Relaxed structures: Mn3Co3Ni4

The amount of Au in Mn3Co3Ni4 was varied, by putting it in place of one Ni atom (site 4 of 4) in cells of 20 and 10 atoms. In each cell the atoms and the lattice relaxed.

Mn3Co3Ni4 (P4mm), spin-polarized, relaxed in PBEsol:
{"group": "P4mm", "cell": {"a": 2.429, "c": 17.67}, "sites": [["Co", "1a", 0, 0, 0.0969], ["Co", "1a", 0, 0, 0.7019], ["Co", "1b", 0.5, 0.5, 0.9981], ["Mn", "1a", 0, 0, 0.2986], ["Mn", "1a", 0, 0, 0.5], ["Mn", "1a", 0, 0, 0.9033], ["Ni", "1b", 0.5, 0.5, 0.1977], ["Ni", "1b", 0.5, 0.5, 0.3993], ["Ni", "1b", 0.5, 0.5, 0.6016], ["Ni", "1b", 0.5, 0.5, 0.8026]]}

Au substituting for Ni (site 4 of 4) in Mn3Co3Ni4 (P4mm), 12.5% Au, spin-polarized, relaxed in PBEsol:
20
Lattice="-2.4621 2.4621 0 -2.4621 -2.4621 0 2.4621 0 17.8716" pbc="T T T"
Co -1.231 -1.231 0.118
Co -1.231 1.231 0.114
Co -2.462 0 1.815
Co 0 0 1.815
Ni -1.231 -1.231 3.575
Ni -1.231 1.231 3.574
Mn -2.462 0 5.335
Mn 0 0 5.335
Ni -1.231 -1.231 7.088
Ni -1.231 1.231 7.088
Mn -2.462 0 8.849
Mn 0 0 8.849
Ni -1.231 -1.231 10.632
Ni -1.231 1.231 10.63
Co -2.462 0 12.371
Co 0 0 12.371
Au -1.231 -1.231 14.321
Ni -1.231 1.231 14.351
Mn -2.462 0 16.307
Mn 0 0 16.307

Au substituting for Ni (site 4 of 4) in Mn3Co3Ni4 (P4mm), 25% Au, spin-polarized, relaxed in PBEsol:
10
Lattice="2.6696 0 0 0 2.6696 0 0 0 16.7634" pbc="T T T"
Co 1.335 1.335 0.333
Co 0 0 1.777
Ni 1.335 1.335 3.364
Mn 0 0 4.977
Ni 1.335 1.335 6.601
Mn 0 0 8.236
Ni 1.335 1.335 9.897
Co 0 0 11.415
Au 1.335 1.335 13.382
Mn 0 0 15.454

Au substituting for Ni (site 4 of 4) in Mn3Co3Ni4 (P4mm), 25% Au, spin-polarized, relaxed in r2SCAN (doubtful: it relaxed to a cell whose proportions differ from the given one's by over 8%):
10
Lattice="2.8156 0 0 0 2.8156 0 0 0 15.862" pbc="T T T"
Co 1.408 1.408 0.432
Co 0 0 1.709
Ni 1.408 1.408 3.202
Mn 0 0 4.713
Ni 1.408 1.408 6.245
Mn 0 0 7.77
Ni 1.408 1.408 9.257
Co 0 0 10.773
Au 1.408 1.408 12.637
Mn 0 0 14.642
